Relaxed structures: Ti3Ta2NbGe4

Biaxial strain was applied to Ti3Ta2NbGe4 in the (001) plane. Positive strain is tensile. Indices refer to the conventional cell of the ordered crystal (Amm2). The atoms and the rest of the lattice relaxed, so that the only stress is the imposed one.

Ti3Ta2NbGe4 (Amm2), -2% biaxial strain in the (001) plane, relaxed in r2SCAN (VASP):
{"group": "Amm2", "cell": {"a": 3.427, "b": 9.394, "c": 9.794}, "sites": [["Ge", "2b", 0.5, 0, 0.5429], ["Ge", "2b", 0.5, 0, 0.8007], ["Ge", "4e", 0.5, 0.1329, 0.1656], ["Nb", "2a", 0, 0, 0.3405], ["Ta", "4e", 0.5, 0.2493, 0.4182], ["Ti", "2a", 0, 0, 0.9985], ["Ti", "4d", 0, 0.1689, 0.6693]]}

Ti3Ta2NbGe4 (Amm2), -2% biaxial strain in the (001) plane, relaxed in PBEsol (GPAW):
{"group": "Amm2", "cell": {"a": 3.377, "b": 9.375, "c": 9.77}, "sites": [["Ge", "2b", 0.5, 0, 0.5424], ["Ge", "2b", 0.5, 0, 0.8012], ["Ge", "4e", 0.5, 0.1335, 0.1657], ["Nb", "2a", 0, 0, 0.34], ["Ta", "4e", 0.5, 0.2493, 0.4181], ["Ti", "2a", 0, 0, 0.9987], ["Ti", "4d", 0, 0.1686, 0.6695]]}

Ti3Ta2NbGe4 (Amm2), -1% biaxial strain in the (001) plane, relaxed in r2SCAN (VASP):
{"group": "Amm2", "cell": {"a": 3.462, "b": 9.49, "c": 9.722}, "sites": [["Ge", "2b", 0.5, 0, 0.5426], ["Ge", "2b", 0.5, 0, 0.8012], ["Ge", "4e", 0.5, 0.1329, 0.1657], ["Nb", "2a", 0, 0, 0.34], ["Ta", "4e", 0.5, 0.2492, 0.4181], ["Ti", "2a", 0, 0, 0.999], ["Ti", "4d", 0, 0.1694, 0.6692]]}

Ti3Ta2NbGe4 (Amm2), -1% biaxial strain in the (001) plane, relaxed in PBEsol (GPAW):
{"group": "Amm2", "cell": {"a": 3.411, "b": 9.47, "c": 9.7}, "sites": [["Ge", "2b", 0.5, 0, 0.5421], ["Ge", "2b", 0.5, 0, 0.8016], ["Ge", "4e", 0.5, 0.1335, 0.1658], ["Nb", "2a", 0, 0, 0.3395], ["Ta", "4e", 0.5, 0.2492, 0.4181], ["Ti", "2a", 0, 0, 0.9992], ["Ti", "4d", 0, 0.1691, 0.6693]]}

Ti3Ta2NbGe4 (Amm2), +1% biaxial strain in the (001) plane, relaxed in r2SCAN (VASP):
{"group": "Amm2", "cell": {"a": 3.532, "b": 9.682, "c": 9.588}, "sites": [["Ge", "2b", 0.5, 0, 0.5419], ["Ge", "2b", 0.5, 0, 0.8021], ["Ge", "4e", 0.5, 0.1328, 0.1658], ["Nb", "2a", 0, 0, 0.3394], ["Ta", "4e", 0.5, 0.2491, 0.4181], ["Ti", "2a", 0, 0, 0.9998], ["Ti", "4d", 0, 0.1704, 0.669]]}

Ti3Ta2NbGe4 (Amm2), +1% biaxial strain in the (001) plane, relaxed in PBEsol (GPAW):
{"group": "Amm2", "cell": {"a": 3.48, "b": 9.662, "c": 9.566}, "sites": [["Ge", "2b", 0.5, 0, 0.5413], ["Ge", "2b", 0.5, 0, 0.8026], ["Ge", "4e", 0.5, 0.1332, 0.1659], ["Nb", "2a", 0, 0, 0.3387], ["Ta", "4e", 0.5, 0.2492, 0.4181], ["Ti", "2a", 0, 0, 0.0002], ["Ti", "4d", 0, 0.1702, 0.669]]}

Ti3Ta2NbGe4 (Amm2), +2% biaxial strain in the (001) plane, relaxed in r2SCAN (VASP):
{"group": "Amm2", "cell": {"a": 3.567, "b": 9.778, "c": 9.526}, "sites": [["Ge", "2b", 0.5, 0, 0.5415], ["Ge", "2b", 0.5, 0, 0.8026], ["Ge", "4e", 0.5, 0.1328, 0.1658], ["Nb", "2a", 0, 0, 0.3391], ["Ta", "4e", 0.5, 0.2491, 0.4181], ["Ti", "2a", 0, 0, 0.0001], ["Ti", "4d", 0, 0.171, 0.6688]]}

Ti3Ta2NbGe4 (Amm2), +2% biaxial strain in the (001) plane, relaxed in PBEsol (GPAW):
{"group": "Amm2", "cell": {"a": 3.515, "b": 9.757, "c": 9.504}, "sites": [["Ge", "2b", 0.5, 0, 0.5409], ["Ge", "2b", 0.5, 0, 0.8031], ["Ge", "4e", 0.5, 0.1331, 0.166], ["Nb", "2a", 0, 0, 0.3384], ["Ta", "4e", 0.5, 0.2491, 0.4181], ["Ti", "2a", 0, 0, 0.0005], ["Ti", "4d", 0, 0.1707, 0.6689]]}

Ti3Ta2NbGe4 (Amm2), +2% biaxial strain in the (001) plane, other dimensions held, relaxed in r2SCAN (VASP):
{"group": "Amm2", "cell": {"a": 3.567, "b": 9.778, "c": 9.652}, "sites": [["Ge", "2b", 0.5, 0, 0.5413], ["Ge", "2b", 0.5, 0, 0.8024], ["Ge", "4e", 0.5, 0.1332, 0.1659], ["Nb", "2a", 0, 0, 0.3392], ["Ta", "4e", 0.5, 0.2491, 0.4182], ["Ti", "2a", 0, 0, 0.0002], ["Ti", "4d", 0, 0.1703, 0.6688]]}

Ti3Ta2NbGe4 (Amm2), +2% biaxial strain in the (001) plane, other dimensions held, relaxed in PBEsol (GPAW):
{"group": "Amm2", "cell": {"a": 3.515, "b": 9.757, "c": 9.632}, "sites": [["Ge", "2b", 0.5, 0, 0.5407], ["Ge", "2b", 0.5, 0, 0.8029], ["Ge", "4e", 0.5, 0.1335, 0.1661], ["Nb", "2a", 0, 0, 0.3384], ["Ta", "4e", 0.5, 0.2491, 0.4181], ["Ti", "2a", 0, 0, 0.0006], ["Ti", "4d", 0, 0.1701, 0.6689]]}
